Relaxed structures: Ru3Ni

In Ru3Ni, every Ni atom was replaced by Co or Pt. Each began in the structure of Ru3Ni, and the atoms and the lattice relaxed within its symmetry.

Ru3Ni (Imm2), relaxed in PBEsol (our DFT code):
{"group": "Imm2", "cell": {"a": 2.681, "b": 8.345, "c": 4.541}, "sites": [["Ni", "2a", 0, 0, 0.6676], ["Ru", "2b", 0, 0.5, 0.6731], ["Ru", "4d", 0, 0.2519, 0.3297]]}

Ru3Ni (Imm2), relaxed in vdW-DF3-opt1 (Quantum ESPRESSO):
{"group": "Imm2", "cell": {"a": 2.692, "b": 8.365, "c": 4.555}, "sites": [["Ni", "2a", 0, 0, 0.6676], ["Ru", "2b", 0, 0.5, 0.6733], ["Ru", "4d", 0, 0.2522, 0.3295]]}

Ru3Ni (Imm2), relaxed in r2SCAN+rVV10 (our DFT code):
{"group": "Imm2", "cell": {"a": 2.689, "b": 8.345, "c": 4.544}, "sites": [["Ni", "2a", 0, 0, 0.3321], ["Ru", "2b", 0, 0.5, 0.3264], ["Ru", "4d", 0, 0.2526, 0.6708]]}

Ru3Ni (Imm2), relaxed in HSE03 (our DFT code):
{"group": "Imm2", "cell": {"a": 2.685, "b": 8.296, "c": 4.543}, "sites": [["Ni", "2a", 0, 0, 0.6699], ["Ru", "2b", 0, 0.5, 0.673], ["Ru", "4d", 0, 0.2524, 0.3286]]}

Ru3Ni (Imm2), relaxed in HSE06 (our DFT code):
{"group": "Imm2", "cell": {"a": 2.683, "b": 8.285, "c": 4.539}, "sites": [["Ni", "2a", 0, 0, 0.6703], ["Ru", "2b", 0, 0.5, 0.6729], ["Ru", "4d", 0, 0.2524, 0.3284]]}

Ru3Co (Imm2), spin-polarized, relaxed in r2SCAN (our DFT code):
{"group": "Imm2", "cell": {"a": 2.686, "b": 8.365, "c": 4.576}, "sites": [["Co", "2a", 0, 0, 0.6657], ["Ru", "2b", 0, 0.5, 0.6745], ["Ru", "4d", 0, 0.2536, 0.3299]]}

Ru3Co (Imm2), spin-polarized, relaxed in r2SCAN+rVV10 (our DFT code):
{"group": "Imm2", "cell": {"a": 2.678, "b": 8.344, "c": 4.562}, "sites": [["Co", "2a", 0, 0, 0.6657], ["Ru", "2b", 0, 0.5, 0.6746], ["Ru", "4d", 0, 0.2538, 0.3298]]}

Ru3Co (Imm2), spin-polarized, relaxed in HSE03 (our DFT code):
{"group": "Imm2", "cell": {"a": 2.724, "b": 8.438, "c": 4.533}, "sites": [["Co", "2a", 0, 0, 0.3247], ["Ru", "2b", 0, 0.5, 0.3222], ["Ru", "4d", 0, 0.2526, 0.6766]]}

Ru3Co (Imm2), spin-polarized, relaxed in HSE06 (our DFT code):
{"group": "Imm2", "cell": {"a": 2.723, "b": 8.451, "c": 4.526}, "sites": [["Co", "2a", 0, 0, 0.6759], ["Ru", "2b", 0, 0.5, 0.6776], ["Ru", "4d", 0, 0.252, 0.3232]]}

Ru3Pt (Imm2), relaxed in r2SCAN (our DFT code):
{"group": "Imm2", "cell": {"a": 2.726, "b": 8.657, "c": 4.721}, "sites": [["Pt", "2a", 0, 0, 0.6691], ["Ru", "2b", 0, 0.5, 0.6669], ["Ru", "4d", 0, 0.2463, 0.332]]}

Ru3Pt (Imm2), relaxed in vdW-DF3-opt1 (Quantum ESPRESSO):
{"group": "Imm2", "cell": {"a": 2.723, "b": 8.654, "c": 4.713}, "sites": [["Pt", "2a", 0, 0, 0.6691], ["Ru", "2b", 0, 0.5, 0.6669], ["Ru", "4d", 0, 0.2464, 0.332]]}

Ru3Pt (Imm2), relaxed in r2SCAN+rVV10 (our DFT code):
{"group": "Imm2", "cell": {"a": 2.717, "b": 8.635, "c": 4.706}, "sites": [["Pt", "2a", 0, 0, 0.669], ["Ru", "2b", 0, 0.5, 0.6668], ["Ru", "4d", 0, 0.2464, 0.3321]]}

Ru3Pt (Imm2), relaxed in HSE03 (our DFT code):
{"group": "Imm2", "cell": {"a": 2.708, "b": 8.606, "c": 4.698}, "sites": [["Pt", "2a", 0, 0, 0.6694], ["Ru", "2b", 0, 0.5, 0.6666], ["Ru", "4d", 0, 0.2457, 0.332]]}

Ru3Pt (Imm2), relaxed in HSE06 (our DFT code):
{"group": "Imm2", "cell": {"a": 2.706, "b": 8.595, "c": 4.695}, "sites": [["Pt", "2a", 0, 0, 0.6695], ["Ru", "2b", 0, 0.5, 0.6664], ["Ru", "4d", 0, 0.2456, 0.3321]]}

Ru3Pt (Imm2), held on the lattice of Ru3Ni, relaxed in r2SCAN (our DFT code):
{"group": "Imm2", "cell": {"a": 2.697, "b": 8.365, "c": 4.558}, "sites": [["Pt", "2a", 0, 0, 0.3301], ["Ru", "2b", 0, 0.5, 0.3324], ["Ru", "4d", 0, 0.2472, 0.6688]]}

Ru3Pt (Imm2), held on the lattice of Ru3Ni, relaxed in PBEsol (our DFT code):
{"group": "Imm2", "cell": {"a": 2.681, "b": 8.345, "c": 4.541}, "sites": [["Pt", "2a", 0, 0, 0.6697], ["Ru", "2b", 0, 0.5, 0.6676], ["Ru", "4d", 0, 0.2474, 0.3314]]}

Ru3Pt (Imm2), held on the lattice of Ru3Ni, relaxed in r2SCAN+rVV10 (our DFT code):
{"group": "Imm2", "cell": {"a": 2.689, "b": 8.345, "c": 4.544}, "sites": [["Pt", "2a", 0, 0, 0.6699], ["Ru", "2b", 0, 0.5, 0.6677], ["Ru", "4d", 0, 0.2473, 0.3312]]}

Ru3Pt (Imm2), held on the lattice of Ru3Ni, relaxed in HSE03 (our DFT code):
{"group": "Imm2", "cell": {"a": 2.684, "b": 8.298, "c": 4.542}, "sites": [["Pt", "2a", 0, 0, 0.67], ["Ru", "2b", 0, 0.5, 0.6673], ["Ru", "4d", 0, 0.247, 0.3314]]}

Ru3Pt (Imm2), held on the lattice of Ru3Ni, relaxed in HSE06 (our DFT code):
{"group": "Imm2", "cell": {"a": 2.682, "b": 8.285, "c": 4.539}, "sites": [["Pt", "2a", 0, 0, 0.67], ["Ru", "2b", 0, 0.5, 0.6672], ["Ru", "4d", 0, 0.2469, 0.3314]]}
